Relaxed structures: Ru3Co2Al5

In Ru3Co2Al5, every Al atom was replaced by Si, Ni, Ga or Ag. Each began in the structure of Ru3Co2Al5, and the atoms and the lattice relaxed within its symmetry.

Ru3Co2Al5 (R-3m), relaxed in PBEsol (VASP):
{"group": "R-3m", "cell": {"a": 4.131, "c": 25.326}, "sites": [["Al", "3a", 0, 0, 0], ["Al", "6c", 0, 0, 0.1999], ["Al", "6c", 0, 0, 0.4008], ["Co", "6c", 0, 0, 0.1009], ["Ru", "3b", 0, 0, 0.5], ["Ru", "6c", 0, 0, 0.2987]]}

Ru3Co2Si5 (R-3m), spin-polarized, relaxed in PBEsol (VASP):
{"group": "R-3m", "cell": {"a": 4.045, "c": 24.895}, "sites": [["Co", "6c", 0, 0, 0.1001], ["Ru", "3b", 0, 0, 0.5], ["Ru", "6c", 0, 0, 0.2995], ["Si", "3a", 0, 0, 0], ["Si", "6c", 0, 0, 0.2002], ["Si", "6c", 0, 0, 0.402]]}

Ru3Co2Ga5 (R-3m), relaxed in PBEsol (VASP):
{"group": "R-3m", "cell": {"a": 4.152, "c": 25.476}, "sites": [["Co", "6c", 0, 0, 0.1012], ["Ga", "3a", 0, 0, 0], ["Ga", "6c", 0, 0, 0.1999], ["Ga", "6c", 0, 0, 0.401], ["Ru", "3b", 0, 0, 0.5], ["Ru", "6c", 0, 0, 0.2985]]}

Ru3Co2Ga5 (R-3m), held on the lattice of Ru3Co2Al5, relaxed in PBEsol (VASP):
{"group": "R-3m", "cell": {"a": 4.131, "c": 25.326}, "sites": [["Co", "6c", 0, 0, 0.1011], ["Ga", "3a", 0, 0, 0], ["Ga", "6c", 0, 0, 0.1998], ["Ga", "6c", 0, 0, 0.4011], ["Ru", "3b", 0, 0, 0.5], ["Ru", "6c", 0, 0, 0.2985]]}
